Relaxed structures: Tl2Hg3Se4

In Tl2Hg3Se4, one Tl atom in 8 was replaced by Mg or In. All runs used one cell of 36 atoms, in which the atoms and the lattice relaxed.

Tl2Hg3Se4 (C2/c), relaxed in r2SCANh:
{"group": "C2/c", "cell": {"a": 12.269, "b": 6.947, "c": 13.681, "beta": 115.33}, "sites": [["Hg", "4e", 0, 0.1289, 0.25], ["Hg", "8f", 0.0552, 0.384, 0.6518], ["Se", "8f", 0.0916, 0.3517, 0.4276], ["Se", "8f", 0.1784, 0.1077, 0.7554], ["Tl", "8f", 0.176, 0.0843, 0.0542]]}

Mg substituting for Tl in Tl2Hg3Se4 (C2/c), 1 in 8, relaxed in r2SCAN:
36
Lattice="0.0347 6.9995 0.0375 -12.2883 -0.0618 -0.0263 0.171 3.5675 12.3687" pbc="T T T"
Tl -4.198 4.098 0.5
Se -1.538 2.473 0.787
Se -7.934 6.034 0.806
Hg -6.312 0.712 1.644
Hg -12.213 4.088 1.757
Se -9.849 2.52 2.826
Hg -7.685 4.077 2.79
Mg -9.368 6.939 2.793
Se -5.422 2.683 2.924
Se -3.689 6.211 2.918
Hg -1.656 0.944 2.96
Se -11.769 6.112 3.208
Hg -2.719 4.291 4.158
Se -7.833 5.995 4.816
Se -1.472 2.424 5.208
Hg -8.756 1.574 5.416
Tl -10.992 4.068 5.43
Tl -5.142 7.554 5.38
Tl -7.021 3.605 6.568
Tl -1.324 6.344 6.819
Se -4.299 4.708 7.055
Se -10.936 7.998 7.203
Hg -3.145 2.726 8.037
Hg -9.543 6.181 8.121
Se -6.688 7.793 9.1
Se -8.412 4.271 9.21
Se -0.479 4.299 9.183
Hg -10.558 2.65 9.31
Hg -4.567 6.202 9.349
Se -2.318 7.757 9.364
Hg -5.687 9.687 10.342
Hg -11.926 6.189 10.463
Se -4.42 4.481 11.42
Se -10.576 8.021 11.478
Tl -7.88 6.373 11.663
Tl -1.483 9.95 11.768

Mg substituting for Tl in Tl2Hg3Se4 (C2/c), 1 in 8, relaxed in PBEsol:
36
Lattice="0.0123 6.9712 0.0331 -11.9824 -0.0243 0.063 0.067 3.5479 11.8877" pbc="T T T"
Tl -4.21 4.123 0.473
Se -1.596 2.526 0.696
Se -7.772 6.04 0.736
Hg -6.071 0.728 1.576
Hg -11.904 4.144 1.758
Hg -7.517 4.16 2.721
Mg -9.176 6.964 2.71
Hg -1.647 0.97 2.823
Se -9.664 2.587 2.761
Se -3.694 6.242 2.784
Se -5.311 2.73 2.933
Se -11.559 6.161 3.263
Hg -2.778 4.282 4.035
Se -7.656 6.023 4.771
Se -1.432 2.453 5.071
Hg -8.714 1.565 5.231
Tl -5.046 7.563 5.299
Tl -10.749 4.14 5.422
Tl -6.963 3.536 6.351
Tl -1.445 6.347 6.487
Se -4.312 4.617 6.753
Se -10.798 7.969 6.995
Hg -2.995 2.681 7.678
Hg -9.341 6.172 7.883
Se -0.551 4.229 8.727
Se -6.63 7.737 8.696
Se -8.215 4.252 8.982
Hg -4.547 6.137 8.988
Se -2.328 7.676 9.103
Hg -10.335 9.637 9.115
Hg -5.617 9.624 9.948
Hg -11.807 6.201 10.133
Se -4.323 4.441 11.049
Se -10.339 7.957 11.164
Tl -7.679 6.367 11.305
Tl -1.517 9.902 11.353

In substituting for Tl in Tl2Hg3Se4 (C2/c), 1 in 8, relaxed in r2SCAN:
36
Lattice="-0.009 6.9594 0.0074 -12.2419 0.0156 -0.0518 0.1751 3.4927 12.3214" pbc="T T T"
Tl -4.33 4.095 0.616
In -10.359 0.564 0.681
Se -1.62 2.492 0.854
Se -7.779 5.984 0.875
Hg -6.371 0.836 1.845
Hg -0.245 4.315 1.829
Se -9.78 2.711 2.917
Hg -1.505 0.935 3.046
Se -3.656 6.228 2.981
Se -11.556 6.273 3.031
Se -5.458 2.758 3.134
Hg -7.627 4.392 3.056
Hg -2.747 4.307 4.275
Hg -8.878 7.791 4.284
Se -1.415 2.458 5.264
Se -7.537 5.942 5.26
Tl -10.925 4.086 5.427
Tl -4.792 7.566 5.493
Tl -7.247 2.891 6.78
Tl -1.158 6.37 6.839
Se -4.519 4.522 7.036
Se -10.659 8.008 6.986
Hg -3.199 2.679 8.047
Hg -9.323 6.165 7.983
Se -0.469 4.248 9.156
Hg -4.466 6.077 9.249
Se -6.634 7.713 9.152
Hg -10.583 9.547 9.199
Se -8.404 4.235 9.251
Se -2.292 7.711 9.328
Hg -5.733 9.644 10.432
Hg -11.761 6.105 10.491
Se -4.391 4.511 11.449
Se -10.504 8.043 11.425
Tl -7.838 6.339 11.651
Tl -1.603 9.875 11.665

In substituting for Tl in Tl2Hg3Se4 (C2/c), 1 in 8, relaxed in PBEsol:
36
Lattice="-0.0041 6.9379 0.0083 -11.9123 0.0071 0.0699 0.0527 3.484 11.7563" pbc="T T T"
Tl -4.294 4.097 0.571
In -10.174 0.553 0.665
Se -1.643 2.532 0.769
Se -7.62 6.026 0.821
Hg -6.149 0.867 1.793
Hg -0.227 4.329 1.764
Se -9.573 2.745 2.758
Se -3.611 6.261 2.79
Hg -1.497 0.975 2.937
Hg -7.468 4.431 2.97
Se -5.325 2.809 3.137
Se -11.245 6.304 3.093
Hg -2.779 4.332 4.148
Hg -8.707 7.812 4.185
Se -1.37 2.508 5.116
Se -7.323 5.971 5.151
Tl -10.609 4.077 5.339
Tl -4.652 7.557 5.352
Tl -7.194 2.885 6.475
Tl -1.257 6.349 6.471
Se -4.525 4.451 6.703
Se -10.493 7.913 6.682
Hg -3.143 2.632 7.71
Hg -9.112 6.096 7.694
Se -0.564 4.199 8.645
Se -6.56 7.638 8.695
Hg -4.409 6.028 8.873
Hg -10.419 9.435 8.867
Se -8.267 4.151 9.009
Se -2.264 7.631 9.015
Hg -5.722 9.59 10.011
Hg -11.536 5.963 10.247
Se -4.32 4.444 11.035
Se -10.262 7.967 11.081
Tl -7.645 6.328 11.242
Tl -1.589 9.837 11.207

In substituting for Tl in Tl2Hg3Se4 (C2/c), 1 in 8, relaxed in r2SCANh:
36
Lattice="-0.0085 6.941 0.0074 -12.2342 0.0146 -0.076 0.1994 3.4835 12.3606" pbc="T T T"
Tl -4.315 4.079 0.619
In -10.341 0.556 0.673
Se -1.606 2.48 0.869
Se -7.76 5.959 0.879
Hg -6.357 0.827 1.836
Hg -0.231 4.297 1.832
Se -9.76 2.699 2.925
Se -11.546 6.249 3.008
Se -3.64 6.206 2.993
Hg -1.495 0.924 3.052
Se -5.453 2.744 3.121
Hg -7.613 4.371 3.053
Hg -2.741 4.287 4.279
Hg -8.869 7.76 4.281
Se -7.529 5.918 5.248
Se -1.412 2.445 5.261
Tl -10.918 4.065 5.417
Tl -4.788 7.538 5.489
Tl -7.217 2.892 6.8
Tl -1.134 6.361 6.868
Se -10.631 7.993 7.003
Se -4.495 4.517 7.064
Hg -9.295 6.157 7.989
Hg -3.178 2.678 8.065
Se -0.445 4.241 9.192
Se -6.606 7.699 9.179
Hg -10.555 9.532 9.208
Se -8.387 4.231 9.255
Hg -4.45 6.066 9.27
Se -2.282 7.695 9.341
Hg -11.746 6.101 10.493
Hg -5.715 9.624 10.458
Se -10.485 8.025 11.422
Se -4.375 4.505 11.462
Tl -7.822 6.331 11.665
Tl -1.588 9.853 11.686
